Relaxed structures: RhPt

Films of RhPt were cut with (001), (100), (110) or (101) faces. Each has the bulk's composition, and bare surfaces. Indices refer to the conventional cell of the ordered crystal (P4/nmm). On the cubic axes of the simpler crystal in which Rh and Pt aren't told apart, (001) is of the type {100}, (100) is of the type {110}, (110) is of the type {100} and (101) is of the type {221}. The in-plane lattice was held at the bulk's, and all atoms relaxed.

The (001) surface of RhPt (P4/nmm), 7.7 Å film, relaxed in r2SCAN:
4
Lattice="2.7291 0 0 0 2.7291 0 0 0 18.6895" pbc="T T F"
Pt 1.365 0 6.54
Rh 0 1.365 8.444
Rh 1.365 0 10.246
Pt 0 1.365 12.149

The (001) surface of RhPt (P4/nmm), 7.7 Å film, relaxed in PBEsol:
4
Lattice="2.7155 0 0 0 2.7155 0 0 0 18.6895" pbc="T T F"
Pt 1.358 0 6.556
Rh 0 1.358 8.444
Rh 1.358 0 10.246
Pt 0 1.358 12.133

The (100) surface of RhPt (P4/nmm), 10.9 Å film, relaxed in r2SCAN:
16
Lattice="2.7291 0 0 0 7.7933 0 0 0 22.5042" pbc="T T F"
Pt 0 2.867 6.602
Rh 0 6.918 6.628
Pt 1.365 4.934 7.74
Rh 1.365 0.943 7.834
Rh 0 6.895 9.202
Pt 0 2.894 9.252
Rh 1.365 0.911 10.599
Pt 1.365 4.945 10.567
Pt 0 2.848 11.937
Rh 0 6.882 11.905
Rh 1.365 0.898 13.302
Pt 1.365 4.899 13.252
Rh 0 6.85 14.67
Pt 0 2.859 14.764
Rh 1.365 0.875 15.877
Pt 1.365 4.927 15.902

The (100) surface of RhPt (P4/nmm), 10.9 Å film, relaxed in PBEsol:
16
Lattice="2.7155 0 0 0 7.7383 0 0 0 22.5042" pbc="T T F"
Pt 0 2.839 6.608
Rh 0 6.863 6.643
Pt 1.358 4.891 7.757
Rh 1.358 0.934 7.861
Rh 0 6.837 9.218
Pt 0 2.872 9.256
Rh 1.358 0.909 10.599
Pt 1.358 4.901 10.565
Pt 0 2.838 11.939
Rh 0 6.83 11.905
Pt 1.358 4.866 13.248
Rh 1.358 0.902 13.286
Rh 0 6.804 14.643
Pt 0 2.848 14.748
Rh 1.358 0.875 15.861
Pt 1.358 4.9 15.896

The (110) surface of RhPt (P4/nmm), 7.7 Å film, relaxed in r2SCAN:
16
Lattice="7.7933 0 0 0 3.8595 0 0 0 18.7604" pbc="T T F"
Pt 4.895 0.965 6.532
Pt 2.899 2.895 6.532
Rh 0.943 0.965 6.58
Rh 6.85 2.895 6.58
Pt 2.867 0.965 8.43
Rh 6.886 0.965 8.41
Rh 0.907 2.895 8.41
Pt 4.927 2.895 8.43
Pt 4.927 0.965 10.33
Pt 2.867 2.895 10.33
Rh 0.907 0.965 10.35
Rh 6.886 2.895 10.35
Pt 2.899 0.965 12.228
Rh 6.85 0.965 12.181
Rh 0.943 2.895 12.181
Pt 4.895 2.895 12.228

The (110) surface of RhPt (P4/nmm), 7.7 Å film, relaxed in PBEsol:
16
Lattice="7.7383 0 0 0 3.8403 0 0 0 18.7604" pbc="T T F"
Pt 4.862 0.96 6.542
Pt 2.876 2.88 6.542
Rh 0.936 0.96 6.593
Rh 6.802 2.88 6.593
Pt 2.85 0.96 8.431
Rh 6.83 0.96 8.415
Rh 0.908 2.88 8.415
Pt 4.888 2.88 8.431
Rh 0.908 0.96 10.345
Pt 4.888 0.96 10.33
Pt 2.85 2.88 10.33
Rh 6.83 2.88 10.345
Pt 2.876 0.96 12.218
Rh 6.802 0.96 12.167
Rh 0.936 2.88 12.167
Pt 4.862 2.88 12.218

The (101) surface of RhPt (P4/nmm), 10.2 Å film, relaxed in r2SCAN:
16
Lattice="8.2573 0 0 0 2.7291 0 0 0 22.6467" pbc="T T F"
Pt 2.633 1.365 6.621
Rh 0.412 0 7.236
Rh 6.552 1.365 7.837
Pt 4.291 0 8.3
Pt 1.834 1.365 9.145
Rh 7.745 0 9.752
Rh 5.582 1.365 10.35
Pt 3.325 0 11.002
Pt 0.859 1.365 11.644
Rh 6.859 0 12.297
Rh 4.696 1.365 12.895
Pt 2.35 0 13.501
Pt 8.151 1.365 14.346
Rh 5.889 0 14.81
Rh 3.772 1.365 15.411
Pt 1.551 0 16.026

The (101) surface of RhPt (P4/nmm), 10.2 Å film, relaxed in PBEsol:
16
Lattice="8.2009 0 0 0 2.7155 0 0 0 22.6467" pbc="T T F"
Pt 2.621 1.358 6.629
Rh 0.417 0 7.254
Rh 6.501 1.358 7.857
Pt 4.247 0 8.321
Pt 1.821 1.358 9.152
Rh 7.7 0 9.759
Rh 5.544 1.358 10.353
Pt 3.298 0 10.998
Pt 0.857 1.358 11.649
Rh 6.812 0 12.294
Rh 4.657 1.358 12.888
Pt 2.335 0 13.495
Pt 8.11 1.358 14.326
Rh 5.855 0 14.79
Rh 3.738 1.358 15.392
Pt 1.535 0 16.017
